Relaxed structures from a DFT study of SiGe (F-43m) with Sn on 1.56% of the Si sites (3.7×10²⁰ cm⁻³); ordered alloy, periodic array of neutral dopants, at the undoped r2SCAN lattice

They can include metastable forms, forms that only their symmetry keeps from distorting, and reference structures, such as a clean host or a free molecule. Many lattices were held, and may come from another functional.

A doped cell (64 Ge, 63 Si and 1 Sn atoms), relaxed in r2SCAN on the undoped crystal's lattice:
128
Lattice="0 11.0936 11.0936 11.0936 0 11.0936 11.0936 11.0936 0" pbc="T T T"
Ge 0 0 0
Ge 2.773 2.773 0
Ge 5.546 5.547 0
Ge 8.321 8.32 0
Si 1.387 1.387 1.387
Si 4.16 4.16 1.386
Si 6.933 6.934 1.386
Si 9.706 9.707 1.387
Ge 2.773 0 2.773
Ge 0 2.775 2.775
Ge 5.546 2.773 2.773
Ge 2.773 5.547 2.773
Ge 8.321 5.547 2.773
Ge 5.546 8.32 2.773
Ge 11.094 8.32 2.773
Ge 8.318 11.093 2.775
Si 4.16 1.386 4.16
Si 1.389 4.16 4.16
Si 6.933 4.16 4.16
Si 4.16 6.934 4.16
Si 9.707 6.934 4.16
Si 6.933 9.705 4.16
Si 12.48 9.707 4.158
Si 9.734 12.453 4.163
Ge 5.546 0 5.547
Ge 2.773 2.773 5.547
Ge 8.321 2.773 5.547
Ge 0 5.545 5.545
Ge 5.546 5.547 5.547
Ge 11.094 5.547 5.547
Ge 2.773 8.32 5.547
Ge 8.321 8.32 5.547
Ge 13.852 8.335 5.547
Ge 5.549 11.093 5.545
Ge 11.108 11.079 5.547
Ge 8.415 13.772 5.642
Si 6.933 1.386 6.934
Si 4.16 4.16 6.934
Si 9.707 4.16 6.934
Si 1.387 6.933 6.933
Si 6.934 6.934 6.934
Si 12.479 6.934 6.934
Si 4.161 9.707 6.933
Si 9.708 9.706 6.934
Si 15.253 9.708 6.934
Si 12.481 12.479 6.934
Si 6.937 12.453 6.961
Si 9.734 15.25 6.961
Ge 8.321 0 8.32
Ge 5.546 2.773 8.32
Ge 11.094 2.773 8.32
Ge 2.773 5.547 8.32
Ge 8.321 5.547 8.32
Ge 13.852 5.547 8.335
Ge 0 8.32 8.32
Ge 5.546 8.32 8.32
Ge 11.094 8.321 8.321
Ge 16.64 8.335 8.335
Ge 2.774 11.094 8.32
Ge 8.32 11.079 8.335
Ge 13.867 11.093 8.321
Ge 5.549 13.869 8.321
Ge 11.108 13.867 8.335
Ge 8.318 16.638 8.321
Si 9.706 1.387 9.707
Si 6.933 4.16 9.705
Si 12.48 4.158 9.707
Si 4.161 6.933 9.707
Si 9.708 6.934 9.706
Si 15.253 6.934 9.708
Si 1.387 9.707 9.707
Si 6.931 9.707 9.707
Si 12.48 9.707 9.707
Si 18.03 9.707 9.707
Si 4.161 12.481 9.707
Si 9.708 12.479 9.708
Si 15.253 12.479 9.706
Si 6.933 15.254 9.709
Si 12.48 15.256 9.707
Si 9.706 18.027 9.707
Ge 8.318 2.775 11.093
Ge 5.549 5.545 11.093
Ge 11.108 5.547 11.079
Ge 2.774 8.32 11.094
Ge 8.32 8.335 11.079
Ge 13.867 8.321 11.093
Ge 5.546 11.093 11.093
Ge 11.094 11.093 11.093
Ge 16.64 11.079 11.079
Ge 8.321 13.866 11.093
Ge 13.852 13.867 11.079
Ge 11.094 16.641 11.093
Si 9.734 4.163 12.453
Si 12.481 6.934 12.479
Si 6.937 6.961 12.453
Si 4.161 9.707 12.481
Si 9.708 9.708 12.479
Si 15.253 9.706 12.479
Si 6.934 12.48 12.48
Si 12.479 12.479 12.479
Si 18.024 12.453 12.453
Si 9.707 15.254 12.48
Si 15.227 15.25 12.453
Si 12.48 18.027 12.481
Ge 8.415 5.642 13.772
Ge 16.545 13.772 13.772
Ge 5.549 8.321 13.869
Ge 11.108 8.335 13.867
Ge 8.321 11.093 13.866
Ge 13.852 11.079 13.867
Ge 11.094 13.866 13.866
Ge 13.867 16.638 13.869
Si 9.734 6.961 15.25
Si 6.933 9.709 15.254
Si 12.48 9.707 15.256
Si 9.707 12.48 15.254
Si 15.227 12.453 15.25
Si 12.478 15.254 15.254
Sn 18.027 15.254 15.254
Si 15.227 18.054 15.257
Ge 8.318 8.321 16.638
Ge 11.094 11.093 16.641
Ge 13.867 13.869 16.638
Ge 16.545 16.736 16.736
Si 9.706 9.707 18.027
Si 12.48 12.481 18.027
Si 15.227 15.257 18.054
Si 18.024 18.054 18.054
